Relaxed structures: GeBi2Te4

The Ge and Bi atoms of GeBi2Te4 were arranged in different patterns on the sites that they share. All patterns used one cell of 14 atoms with 6 of these sites, and the atoms and the lattice relaxed.

GeBi2Te4 (R-3m), R-3m order with 40% unlike pairs, relaxed in r2SCAN+rVV10 (VASP):
{"group": "R-3m", "cell": {"a": 4.337, "c": 42.021}, "sites": [["Bi", "6c", 0, 0, 0.4224], ["Ge", "3a", 0, 0, 0], ["Te", "6c", 0, 0, 0.1306], ["Te", "6c", 0, 0, 0.2941]]}

GeBi2Te4 (R-3m), R-3m order with 40% unlike pairs, relaxed in rev-vdW-DF2 (VASP):
{"group": "R-3m", "cell": {"a": 4.363, "c": 41.415}, "sites": [["Bi", "6c", 0, 0, 0.4239], ["Ge", "3a", 0, 0, 0], ["Te", "6c", 0, 0, 0.1332], ["Te", "6c", 0, 0, 0.2933]]}

GeBi2Te4 (R3m), R3m order with 30% unlike pairs, relaxed in r2SCAN+rVV10 (VASP):
{"group": "R3m", "cell": {"a": 4.327, "c": 84.657}, "sites": [["Bi", "3a", 0, 0, 0.213], ["Bi", "3a", 0, 0, 0.29], ["Bi", "3a", 0, 0, 0.4972], ["Bi", "3a", 0, 0, 0.7119], ["Ge", "3a", 0, 0, 0.0009], ["Ge", "3a", 0, 0, 0.7843], ["Te", "3a", 0, 0, 0.0658], ["Te", "3a", 0, 0, 0.1429], ["Te", "3a", 0, 0, 0.3535], ["Te", "3a", 0, 0, 0.4349], ["Te", "3a", 0, 0, 0.567], ["Te", "3a", 0, 0, 0.6478], ["Te", "3a", 0, 0, 0.8549], ["Te", "3a", 0, 0, 0.9358]]}

GeBi2Te4 (R3m), R3m order with 30% unlike pairs, relaxed in rev-vdW-DF2 (VASP):
{"group": "R3m", "cell": {"a": 4.357, "c": 83.145}, "sites": [["Bi", "3a", 0, 0, 0.2871], ["Bi", "3a", 0, 0, 0.5029], ["Bi", "3a", 0, 0, 0.7107], ["Bi", "3a", 0, 0, 0.7863], ["Ge", "3a", 0, 0, 0.2164], ["Ge", "3a", 0, 0, 0.999], ["Te", "3a", 0, 0, 0.0655], ["Te", "3a", 0, 0, 0.145], ["Te", "3a", 0, 0, 0.3526], ["Te", "3a", 0, 0, 0.4318], ["Te", "3a", 0, 0, 0.5665], ["Te", "3a", 0, 0, 0.646], ["Te", "3a", 0, 0, 0.8577], ["Te", "3a", 0, 0, 0.9327]]}

GeBi2Te4 (R-3m), R-3m order with 20% unlike pairs, relaxed in r2SCAN+rVV10 (VASP):
{"group": "R-3m", "cell": {"a": 4.32, "c": 85.015}, "sites": [["Bi", "6c", 0, 0, 0.254], ["Bi", "6c", 0, 0, 0.4616], ["Ge", "6c", 0, 0, 0.0332], ["Te", "6c", 0, 0, 0.1037], ["Te", "6c", 0, 0, 0.1845], ["Te", "6c", 0, 0, 0.3162], ["Te", "6c", 0, 0, 0.3918]]}

GeBi2Te4 (R-3m), R-3m order with 20% unlike pairs, relaxed in rev-vdW-DF2 (VASP):
{"group": "R-3m", "cell": {"a": 4.347, "c": 83.691}, "sites": [["Bi", "6c", 0, 0, 0.0377], ["Bi", "6c", 0, 0, 0.246], ["Ge", "6c", 0, 0, 0.4673], ["Te", "6c", 0, 0, 0.1087], ["Te", "6c", 0, 0, 0.1828], ["Te", "6c", 0, 0, 0.3168], ["Te", "6c", 0, 0, 0.3959]]}

GeBi2Te4 (R3m), R3m order with 20% unlike pairs, relaxed in r2SCAN+rVV10 (VASP):
{"group": "R3m", "cell": {"a": 4.322, "c": 42.449}, "sites": [["Bi", "3a", 0, 0, 0.4276], ["Bi", "3a", 0, 0, 0.9962], ["Ge", "3a", 0, 0, 0.5704], ["Te", "3a", 0, 0, 0.1354], ["Te", "3a", 0, 0, 0.2876], ["Te", "3a", 0, 0, 0.711], ["Te", "3a", 0, 0, 0.8717]]}

GeBi2Te4 (R3m), R3m order with 20% unlike pairs, relaxed in rev-vdW-DF2 (VASP):
{"group": "R3m", "cell": {"a": 4.354, "c": 41.667}, "sites": [["Bi", "3a", 0, 0, 0.4293], ["Bi", "3a", 0, 0, 0.9962], ["Ge", "3a", 0, 0, 0.5693], ["Te", "3a", 0, 0, 0.1381], ["Te", "3a", 0, 0, 0.2864], ["Te", "3a", 0, 0, 0.7115], ["Te", "3a", 0, 0, 0.8692]]}
